Monoclinic CoPt5 from first principles

The starting structure is a calculated one from the Alexandria database (agm002206439).

PBEsol: plane-wave DFT (Quantum ESPRESSO), gave the structure
PET-OMat-S: machine-learned potential, relaxed for itself
r2SCAN: meta-GGA DFT (VASP), at the PBEsol geometry

Computing times, on virtual CPUs of a shared AMD EPYC server
Method | k-points | One run
PBEsol (Quantum ESPRESSO) | 14×8×14 | 14 min on 16 CPUs
r2SCAN (VASP) | 14×8×14 | not given
PET-OMat-S | n/a | under 1 s on 1 CPU
PBEsol+DMFT (w2dynamics) | 14×6×14 | not given
One run is the wall time to compute the 6-atom cell from scratch, at fixed geometry with those k-points, plus any analysis of its bands, orbitals and charges, which differs between methods. DMFT's k-points and times are for primitive cells, which can have fewer atoms, and one run covers its bands and all the iterations of its loop.

The density of states is a broadened average over interpolated bands, and can be 20% or more from the value at the Fermi level itself. The spins were started parallel, and another order may lie lower.

{"space_group": "C2/m (No. 12)", "abc_angstrom": [11.926, 2.729, 5.452], "angles": [90, 103.33, 90], "sites": [["Co", "2a", 0, 0, 0], ["Pt", "2c", 0, 0, 0.5], ["Pt", "4i", 0.337, 0, 0.1641], ["Pt", "4i", 0.6613, 0, 0.3249]]}

Formation energy (eV/atom): PBEsol gives −0.038, PET-OMat-S gives −0.051
Spin moment per atom (μB): PBEsol gives 0.59, r2SCAN gives 0.63
Volume per atom (Å³): PBEsol gives 14.39, PET-OMat-S gives 14.99
Bulk modulus (GPa): PET-OMat-S gives 222
Density of states at E_F (states/eV per atom): PBEsol gives 1.26, r2SCAN gives 0.99

It has no band gap in PBEsol, and the states at the Fermi level are mainly Pt d and Co d. The force field EAM disagrees on the bulk modulus, giving 283 GPa. Dynamical mean-field theory (PBEsol+DMFT in w2dynamics; U = 7.3 eV and J = 0.88 eV on Co d) describes the paramagnet at 600 K. Such results depend on U and J. The paramagnet is a bad metal, in which d electrons of Co scatter too strongly to form quasiparticles, so it has no mass enhancement. It has unscreened d moments of up to 1.7 μB.

At 0 K, PET-OMat-S finds no imaginary vibration in a supercell of 12 atoms.